Hf2TiNb3C2 (P3m1)

Hf2TiNb3C2 was built from Hf2TiCr3C2 (P3m1; itself made from TiCr3Al2C2 by substitution) by replacing Cr by Nb.

How was it computed?
We optimised the atoms and lattice with plane-wave PBEsol in VASP, keeping the symmetry. For comparison we relaxed it with the machine-learned potential PET-OMat-S.

Computing times, on virtual CPUs of a shared Intel Xeon server
Method | k-points | One run
PBEsol (VASP) | 14×14×3 | 3 min on 2 CPUs
PET-OMat-S | n/a | under 1 s on 1 CPU
One run is the wall time to compute the 8-atom cell from scratch, at fixed geometry with those k-points, plus any analysis of its bands, orbitals and charges, which differs between methods.

A machine-learned potential finds that this structure, once disturbed, distorts and gains at least 7 meV per atom. The formation energy's elemental references include diamond-cubic C. The density of states is a broadened average over interpolated bands, and can be 20% or more from the value at the Fermi level itself.

Where are the atoms?
The crystal is trigonal, P3m1 (No. 156), with a = 3.088 Å, c = 15.037 Å. Its sites are C 1c (2/3, 1/3, 0.5030), 1c (2/3, 1/3, 0.9995); Ti 1b (1/3, 2/3, 0.5800); Nb 1a (0, 0, 0.4193), 1a (0, 0, 0.0820), 1b (1/3, 2/3, 0.9170); Hf 1b (1/3, 2/3, 0.2509), 1a (0, 0, 0.7483).

What is known of its stability?
At 0 K, PET-OMat-S finds no imaginary vibration in a supercell of 32 atoms.

What does the calculation predict?
Property | Method and value
Formation energy (eV/atom) | PBEsol gives −0.377, PET-OMat-S gives −0.348
Volume per atom (Å³) | PBEsol gives 15.52, PET-OMat-S gives 16.10
Bulk modulus (GPa) | PET-OMat-S gives 146
Density of states at E_F (states/eV per atom) | PBEsol gives 1.00

It has no band gap in PBEsol, and the states at the Fermi level are mainly Nb d and Hf d.